Relaxed structures: Ba3TaO6

In Ba3TaO6, every O atom was replaced by S or Se. Each began in the structure of Ba3TaO6, and the atoms and the lattice relaxed within its symmetry.

Ba3TaO6 (C2/m), unstable to distortion according to a learned potential, relaxed in PBEsol (VASP):
{"group": "C2/m", "cell": {"a": 10.546, "b": 6.105, "c": 6.297, "beta": 122.93}, "sites": [["Ba", "2a", 0, 0, 0], ["Ba", "4i", 0.2423, 0, 0.7236], ["O", "4i", 0.2082, 0.5, 0.8153], ["O", "8j", 0.0658, 0.2713, 0.3541], ["Ta", "2d", 0, 0.5, 0.5]]}

Ba3TaO6 (C2/m), unstable to distortion according to a learned potential, relaxed in LDA (SIESTA):
{"group": "C2/m", "cell": {"a": 10.451, "b": 6.035, "c": 6.281, "beta": 122.97}, "sites": [["Ba", "2a", 0, 0, 0], ["Ba", "4i", 0.2421, 0, 0.7261], ["O", "4i", 0.2087, 0.5, 0.813], ["O", "8j", 0.0649, 0.2708, 0.3536], ["Ta", "2d", 0, 0.5, 0.5]]}

Ba3TaS6 (C2/m), unstable to distortion according to a learned potential, relaxed in PBEsol (VASP):
{"group": "C2/m", "cell": {"a": 11.98, "b": 6.807, "c": 7.766, "beta": 120.39}, "sites": [["Ba", "2a", 0, 0, 0], ["Ba", "4i", 0.2262, 0, 0.7225], ["S", "4i", 0.2105, 0.5, 0.8136], ["S", "8j", 0.0715, 0.2555, 0.3518], ["Ta", "2d", 0, 0.5, 0.5]]}

Ba3TaS6 (C2/m), unstable to distortion according to a learned potential, relaxed in LDA (SIESTA):
{"group": "C2/m", "cell": {"a": 11.845, "b": 6.791, "c": 7.702, "beta": 120.27}, "sites": [["Ba", "2a", 0, 0, 0], ["Ba", "4i", 0.2266, 0, 0.7248], ["S", "4i", 0.21, 0.5, 0.8142], ["S", "8j", 0.0724, 0.2556, 0.3529], ["Ta", "2d", 0, 0.5, 0.5]]}

Ba3TaSe6 (C2/m), relaxed in PBEsol (VASP):
{"group": "C2/m", "cell": {"a": 12.684, "b": 6.732, "c": 8.352, "beta": 121.2}, "sites": [["Ba", "2a", 0, 0, 0], ["Ba", "4i", 0.2196, 0, 0.736], ["Se", "4i", 0.2131, 0.5, 0.8154], ["Se", "8j", 0.0752, 0.2475, 0.3568], ["Ta", "2d", 0, 0.5, 0.5]]}

Ba3TaSe6 (C2/m), relaxed in LDA (SIESTA):
{"group": "C2/m", "cell": {"a": 12.315, "b": 6.878, "c": 8.16, "beta": 120.11}, "sites": [["Ba", "2a", 0, 0, 0], ["Ba", "4i", 0.2225, 0, 0.7324], ["Se", "4i", 0.2111, 0.5, 0.8172], ["Se", "8j", 0.0774, 0.2497, 0.3561], ["Ta", "2d", 0, 0.5, 0.5]]}
